Mg2FeIrO6 (P21/c)

The starting structure is Materials Project mp-1289222.

VASP relaxed the atoms and the lattice in PBE+U, with PBE PAW potentials (O, Mg, Fe_pv, Ir), a 520 eV cutoff, Gaussian smearing of 0.05 eV, U = 5.3 eV on Fe d and 5×4×3 k-points along the computed cell's own vectors. r2SCAN was run once at that geometry, with no U, from the same starting spins. The spins are collinear and spin–orbit coupling is left out, so no moment has an orbital part. An atom's moment is the part within a sphere round it, so the atoms' moments needn't add up to the cell's. In a test, such moments on V to Ni lay typically 0.2 to 0.4 μB from measured ordered moments. In a test, a search of spin orders like the one below ended with antiparallel spins for three in four known antiferromagnets, and with parallel ones for seven in eight ferromagnets.

Computing times, on virtual CPUs of a shared server
Method | k-points | Work | Runs | Total CPU time
PBE+U (VASP) | 5×4×3 | 1 cell of 20 atoms, relaxed | 5 | 4.8 h
r2SCAN (VASP) | 5×4×3 | 1 cell of 20 atoms, fixed geometry | 1 | 4 h
A total includes any relaxation, mostly from another method's geometry, and further runs for band edges, spin states, other properties or references, whose cells and meshes can differ.

In a metal, r2SCAN tends to overstate moments. The PBE+U formation energy is against the pure elements, each relaxed by the same method but with no U on Fe. It includes the fitted corrections of Wang et al. (2021) that the Materials Project uses: −0.687 eV for each O and −2.256 eV for each Fe. In a test on known compounds, such values lay typically 0.05 eV per atom from measured enthalpies, and over 0.18 in one case of ten. It doesn't show whether the crystal is stable against other compounds.

The crystal is monoclinic, P21/c (No. 14), with a = 5.139 Å, b = 5.307 Å, c = 9.127 Å, β = 123.9°. These and the sites are of the conventional cell, and the computed one has 20 atoms.

Element | Site | Position | Spin moment in PBE+U (μB) | Spin moment in r2SCAN (μB)
O | 4e | 0.6127, 0.0731, 0.2455 | −0.01 | 0.02
O | 4e | 0.8861, 0.1822, 0.0655 | −0.04 | 0.01
O | 4e | 0.2489, 0.1877, 0.4250 | −0.06 | −0.04
Mg | 4e | 0.2369, 0.9432, 0.2445 | 0.00 | 0.00
Fe | 2c | 0, 0, 1/2 | 4.22 | 3.96
Ir | 2b | 1/2, 0, 0 | −0.95 | −0.94

Net spin moment of the 20-atom cell: PBE+U gives 6.00 μB, r2SCAN gives 6.00 μB
Formation energy: PBE+U gives −2.014 eV/atom
Volume: PBE+U gives 10.33 Å³ per atom

In PBE+U the state given has antiparallel spins that don't cancel, and no gap or one of under 0.1 eV. Its spins started with sizes of 5 μB on Fe and 1 μB on Ir. The crystal was first relaxed from a start with parallel spins, and two other patterns of signs were then tried at that geometry. The first state is the one given. The nearest other had antiparallel spins that cancel, and lay 43 meV per atom of Fe or Ir above it. An order that wasn't tried may lie lower. The relaxation kept the symmetry of the atoms and their starting spins. Any distortions of under 0.02 Å were then averaged out.